Relaxed structures: Ru4IrCu3Al6

Biaxial strain was applied to Ru4IrCu3Al6 in the (001) plane. Positive strain is tensile. Indices refer to the conventional cell of the ordered crystal (Amm2). The atoms and the rest of the lattice relaxed, so that the only stress is the imposed one.

Ru4IrCu3Al6 (Amm2), +0.5% biaxial strain in the (001) plane, relaxed in r2SCAN:
{"group": "Amm2", "cell": {"a": 3.029, "b": 4.145, "c": 29.457}, "sites": [["Al", "2a", 0, 0, 0.0024], ["Al", "2a", 0, 0, 0.1421], ["Al", "2a", 0, 0, 0.431], ["Al", "2a", 0, 0, 0.571], ["Al", "2a", 0, 0, 0.7102], ["Al", "2a", 0, 0, 0.8505], ["Cu", "2b", 0.5, 0, 0.3656], ["Cu", "2b", 0.5, 0, 0.7798], ["Cu", "2b", 0.5, 0, 0.9254], ["Ir", "2a", 0, 0, 0.2934], ["Ru", "2b", 0.5, 0, 0.0708], ["Ru", "2b", 0.5, 0, 0.2191], ["Ru", "2b", 0.5, 0, 0.496], ["Ru", "2b", 0.5, 0, 0.6427]]}

Ru4IrCu3Al6 (Amm2), +0.5% biaxial strain in the (001) plane, relaxed in PBEsol:
{"group": "Amm2", "cell": {"a": 3.018, "b": 4.141, "c": 29.404}, "sites": [["Al", "2a", 0, 0, 0.0022], ["Al", "2a", 0, 0, 0.1423], ["Al", "2a", 0, 0, 0.431], ["Al", "2a", 0, 0, 0.571], ["Al", "2a", 0, 0, 0.7106], ["Al", "2a", 0, 0, 0.8502], ["Cu", "2b", 0.5, 0, 0.3655], ["Cu", "2b", 0.5, 0, 0.7795], ["Cu", "2b", 0.5, 0, 0.9253], ["Ir", "2a", 0, 0, 0.2933], ["Ru", "2b", 0.5, 0, 0.071], ["Ru", "2b", 0.5, 0, 0.2189], ["Ru", "2b", 0.5, 0, 0.4965], ["Ru", "2b", 0.5, 0, 0.6427]]}

Ru4IrCu3Al6 (Amm2), +1% biaxial strain in the (001) plane, relaxed in r2SCAN:
{"group": "Amm2", "cell": {"a": 3.045, "b": 4.165, "c": 29.345}, "sites": [["Al", "2a", 0, 0, 0.0023], ["Al", "2a", 0, 0, 0.142], ["Al", "2a", 0, 0, 0.4309], ["Al", "2a", 0, 0, 0.571], ["Al", "2a", 0, 0, 0.7103], ["Al", "2a", 0, 0, 0.8506], ["Cu", "2b", 0.5, 0, 0.3655], ["Cu", "2b", 0.5, 0, 0.78], ["Cu", "2b", 0.5, 0, 0.9254], ["Ir", "2a", 0, 0, 0.2933], ["Ru", "2b", 0.5, 0, 0.0708], ["Ru", "2b", 0.5, 0, 0.219], ["Ru", "2b", 0.5, 0, 0.496], ["Ru", "2b", 0.5, 0, 0.6427]]}

Ru4IrCu3Al6 (Amm2), +1% biaxial strain in the (001) plane, relaxed in PBEsol:
{"group": "Amm2", "cell": {"a": 3.033, "b": 4.161, "c": 29.288}, "sites": [["Al", "2a", 0, 0, 0.0021], ["Al", "2a", 0, 0, 0.1422], ["Al", "2a", 0, 0, 0.431], ["Al", "2a", 0, 0, 0.571], ["Al", "2a", 0, 0, 0.7107], ["Al", "2a", 0, 0, 0.8503], ["Cu", "2b", 0.5, 0, 0.3654], ["Cu", "2b", 0.5, 0, 0.7797], ["Cu", "2b", 0.5, 0, 0.9253], ["Ir", "2a", 0, 0, 0.2932], ["Ru", "2b", 0.5, 0, 0.0709], ["Ru", "2b", 0.5, 0, 0.2189], ["Ru", "2b", 0.5, 0, 0.4964], ["Ru", "2b", 0.5, 0, 0.6427]]}

Ru4IrCu3Al6 (Amm2), +1.5% biaxial strain in the (001) plane, relaxed in r2SCAN:
{"group": "Amm2", "cell": {"a": 3.06, "b": 4.186, "c": 29.234}, "sites": [["Al", "2a", 0, 0, 0.0022], ["Al", "2a", 0, 0, 0.142], ["Al", "2a", 0, 0, 0.4309], ["Al", "2a", 0, 0, 0.571], ["Al", "2a", 0, 0, 0.7105], ["Al", "2a", 0, 0, 0.8507], ["Cu", "2b", 0.5, 0, 0.3654], ["Cu", "2b", 0.5, 0, 0.7802], ["Cu", "2b", 0.5, 0, 0.9255], ["Ir", "2a", 0, 0, 0.2932], ["Ru", "2b", 0.5, 0, 0.0707], ["Ru", "2b", 0.5, 0, 0.219], ["Ru", "2b", 0.5, 0, 0.4959], ["Ru", "2b", 0.5, 0, 0.6428]]}

Ru4IrCu3Al6 (Amm2), +1.5% biaxial strain in the (001) plane, relaxed in PBEsol:
{"group": "Amm2", "cell": {"a": 3.048, "b": 4.182, "c": 29.173}, "sites": [["Al", "2a", 0, 0, 0.0021], ["Al", "2a", 0, 0, 0.1422], ["Al", "2a", 0, 0, 0.4309], ["Al", "2a", 0, 0, 0.571], ["Al", "2a", 0, 0, 0.7108], ["Al", "2a", 0, 0, 0.8504], ["Cu", "2b", 0.5, 0, 0.3653], ["Cu", "2b", 0.5, 0, 0.7799], ["Cu", "2b", 0.5, 0, 0.9254], ["Ir", "2a", 0, 0, 0.2931], ["Ru", "2b", 0.5, 0, 0.0709], ["Ru", "2b", 0.5, 0, 0.2188], ["Ru", "2b", 0.5, 0, 0.4964], ["Ru", "2b", 0.5, 0, 0.6427]]}

Ru4IrCu3Al6 (Amm2), +1.5% biaxial strain in the (001) plane, other dimensions held, relaxed in r2SCAN:
{"group": "Amm2", "cell": {"a": 3.06, "b": 4.186, "c": 29.569}, "sites": [["Al", "2a", 0, 0, 0.0028], ["Al", "2a", 0, 0, 0.1421], ["Al", "2a", 0, 0, 0.4312], ["Al", "2a", 0, 0, 0.5711], ["Al", "2a", 0, 0, 0.7101], ["Al", "2a", 0, 0, 0.8501], ["Cu", "2b", 0.5, 0, 0.3654], ["Cu", "2b", 0.5, 0, 0.7797], ["Cu", "2b", 0.5, 0, 0.9254], ["Ir", "2a", 0, 0, 0.2932], ["Ru", "2b", 0.5, 0, 0.0709], ["Ru", "2b", 0.5, 0, 0.2192], ["Ru", "2b", 0.5, 0, 0.4961], ["Ru", "2b", 0.5, 0, 0.6427]]}

Ru4IrCu3Al6 (Amm2), +1.5% biaxial strain in the (001) plane, other dimensions held, relaxed in PBEsol:
{"group": "Amm2", "cell": {"a": 3.048, "b": 4.182, "c": 29.52}, "sites": [["Al", "2a", 0, 0, 0.0026], ["Al", "2a", 0, 0, 0.1423], ["Al", "2a", 0, 0, 0.4312], ["Al", "2a", 0, 0, 0.5712], ["Al", "2a", 0, 0, 0.7104], ["Al", "2a", 0, 0, 0.8498], ["Cu", "2b", 0.5, 0, 0.3653], ["Cu", "2b", 0.5, 0, 0.7794], ["Cu", "2b", 0.5, 0, 0.9253], ["Ir", "2a", 0, 0, 0.2931], ["Ru", "2b", 0.5, 0, 0.0711], ["Ru", "2b", 0.5, 0, 0.219], ["Ru", "2b", 0.5, 0, 0.4965], ["Ru", "2b", 0.5, 0, 0.6427]]}
